Relaxed structures: Nb2TiN3

Biaxial strain was applied to Nb2TiN3 in the (100) plane. Positive strain is tensile. Indices refer to the conventional cell of the ordered crystal (Immm). On the cubic axes of the simpler crystal in which Ti and Nb aren't told apart, (100) is of the type {110}. The atoms and the rest of the lattice relaxed, so that the only stress is the imposed one.

Nb2TiN3 (Immm), unstable to distortion according to a learned potential, relaxed in r2SCAN (our DFT code):
{"group": "Immm", "cell": {"a": 3.052, "b": 4.348, "c": 9.334}, "sites": [["N", "2a", 0, 0, 0], ["N", "4i", 0, 0, 0.3457], ["Nb", "4j", 0, 0.5, 0.3257], ["Ti", "2d", 0, 0.5, 0]]}

Nb2TiN3 (Immm), unstable to distortion according to a learned potential, relaxed in PBEsol (VASP):
{"group": "Immm", "cell": {"a": 3.039, "b": 4.322, "c": 9.233}, "sites": [["N", "2a", 0, 0, 0], ["N", "4i", 0, 0, 0.3437], ["Nb", "4j", 0, 0.5, 0.3277], ["Ti", "2d", 0, 0.5, 0]]}

Nb2TiN3 (Immm), unstable to distortion according to a learned potential, relaxed in r2SCAN+D3(BJ) (our DFT code):
{"group": "Immm", "cell": {"a": 3.041, "b": 4.331, "c": 9.296}, "sites": [["N", "2a", 0, 0, 0], ["N", "4i", 0, 0, 0.3458], ["Nb", "4j", 0, 0.5, 0.3258], ["Ti", "2d", 0, 0.5, 0]]}

Nb2TiN3 (Immm), -3% biaxial strain in the (100) plane, relaxed in r2SCAN (our DFT code):
{"group": "Immm", "cell": {"a": 3.132, "b": 4.217, "c": 9.052}, "sites": [["N", "2a", 0, 0, 0], ["N", "4i", 0, 0, 0.3456], ["Nb", "4j", 0, 0.5, 0.3256], ["Ti", "2d", 0, 0.5, 0]]}

Nb2TiN3 (Immm), -3% biaxial strain in the (100) plane, relaxed in PBEsol (VASP):
{"group": "Immm", "cell": {"a": 3.117, "b": 4.192, "c": 8.956}, "sites": [["N", "2a", 0, 0, 0], ["N", "4i", 0, 0, 0.3432], ["Nb", "4j", 0, 0.5, 0.3285], ["Ti", "2d", 0, 0.5, 0]]}

Nb2TiN3 (Immm), -3% biaxial strain in the (100) plane, relaxed in r2SCAN+D3(BJ) (our DFT code):
{"group": "Immm", "cell": {"a": 3.119, "b": 4.201, "c": 9.016}, "sites": [["N", "2a", 0, 0, 0], ["N", "4i", 0, 0, 0.3456], ["Nb", "4j", 0, 0.5, 0.3258], ["Ti", "2d", 0, 0.5, 0]]}

Nb2TiN3 (Immm), -1.5% biaxial strain in the (100) plane, relaxed in r2SCAN (our DFT code):
{"group": "Immm", "cell": {"a": 3.091, "b": 4.282, "c": 9.192}, "sites": [["N", "2a", 0, 0, 0], ["N", "4i", 0, 0, 0.3456], ["Nb", "4j", 0, 0.5, 0.3257], ["Ti", "2d", 0, 0.5, 0]]}

Nb2TiN3 (Immm), -1.5% biaxial strain in the (100) plane, relaxed in PBEsol (VASP):
{"group": "Immm", "cell": {"a": 3.076, "b": 4.257, "c": 9.095}, "sites": [["N", "2a", 0, 0, 0], ["N", "4i", 0, 0, 0.3435], ["Nb", "4j", 0, 0.5, 0.328], ["Ti", "2d", 0, 0.5, 0]]}

Nb2TiN3 (Immm), -1.5% biaxial strain in the (100) plane, relaxed in r2SCAN+D3(BJ) (our DFT code):
{"group": "Immm", "cell": {"a": 3.079, "b": 4.266, "c": 9.155}, "sites": [["N", "2a", 0, 0, 0], ["N", "4i", 0, 0, 0.3457], ["Nb", "4j", 0, 0.5, 0.3258], ["Ti", "2d", 0, 0.5, 0]]}

Nb2TiN3 (Immm), +1.5% biaxial strain in the (100) plane, relaxed in r2SCAN (our DFT code):
{"group": "Immm", "cell": {"a": 3.017, "b": 4.413, "c": 9.472}, "sites": [["N", "2a", 0, 0, 0], ["N", "4i", 0, 0, 0.3459], ["Nb", "4j", 0, 0.5, 0.3257], ["Ti", "2d", 0, 0.5, 0]]}

Nb2TiN3 (Immm), +1.5% biaxial strain in the (100) plane, relaxed in PBEsol (VASP):
{"group": "Immm", "cell": {"a": 3.003, "b": 4.387, "c": 9.372}, "sites": [["N", "2a", 0, 0, 0], ["N", "4i", 0, 0, 0.3438], ["Nb", "4j", 0, 0.5, 0.3275], ["Ti", "2d", 0, 0.5, 0]]}

Nb2TiN3 (Immm), +1.5% biaxial strain in the (100) plane, relaxed in r2SCAN+D3(BJ) (our DFT code):
{"group": "Immm", "cell": {"a": 3.005, "b": 4.396, "c": 9.434}, "sites": [["N", "2a", 0, 0, 0], ["N", "4i", 0, 0, 0.3459], ["Nb", "4j", 0, 0.5, 0.3259], ["Ti", "2d", 0, 0.5, 0]]}

Nb2TiN3 (Immm), +3% biaxial strain in the (100) plane, relaxed in r2SCAN (our DFT code):
{"group": "Immm", "cell": {"a": 2.984, "b": 4.478, "c": 9.612}, "sites": [["N", "2a", 0, 0, 0], ["N", "4i", 0, 0, 0.3462], ["Nb", "4j", 0, 0.5, 0.3258], ["Ti", "2d", 0, 0.5, 0]]}

Nb2TiN3 (Immm), +3% biaxial strain in the (100) plane, relaxed in PBEsol (VASP):
{"group": "Immm", "cell": {"a": 2.972, "b": 4.452, "c": 9.51}, "sites": [["N", "2a", 0, 0, 0], ["N", "4i", 0, 0, 0.344], ["Nb", "4j", 0, 0.5, 0.3273], ["Ti", "2d", 0, 0.5, 0]]}

Nb2TiN3 (Immm), +3% biaxial strain in the (100) plane, relaxed in r2SCAN+D3(BJ) (our DFT code):
{"group": "Immm", "cell": {"a": 2.973, "b": 4.461, "c": 9.573}, "sites": [["N", "2a", 0, 0, 0], ["N", "4i", 0, 0, 0.3462], ["Nb", "4j", 0, 0.5, 0.3259], ["Ti", "2d", 0, 0.5, 0]]}

Nb2TiN3 (Immm), +3% biaxial strain in the (100) plane, other dimensions held, relaxed in r2SCAN (our DFT code):
{"group": "Immm", "cell": {"a": 3.053, "b": 4.478, "c": 9.612}, "sites": [["N", "2a", 0, 0, 0], ["N", "4i", 0, 0, 0.3457], ["Nb", "4j", 0, 0.5, 0.3254], ["Ti", "2d", 0, 0.5, 0]]}

Nb2TiN3 (Immm), +3% biaxial strain in the (100) plane, other dimensions held, relaxed in PBEsol (VASP):
{"group": "Immm", "cell": {"a": 3.039, "b": 4.452, "c": 9.51}, "sites": [["N", "2a", 0, 0, 0], ["N", "4i", 0, 0, 0.3435], ["Nb", "4j", 0, 0.5, 0.3272], ["Ti", "2d", 0, 0.5, 0]]}

Nb2TiN3 (Immm), +3% biaxial strain in the (100) plane, other dimensions held, relaxed in r2SCAN+D3(BJ) (our DFT code):
{"group": "Immm", "cell": {"a": 3.041, "b": 4.461, "c": 9.573}, "sites": [["N", "2a", 0, 0, 0], ["N", "4i", 0, 0, 0.3458], ["Nb", "4j", 0, 0.5, 0.3256], ["Ti", "2d", 0, 0.5, 0]]}
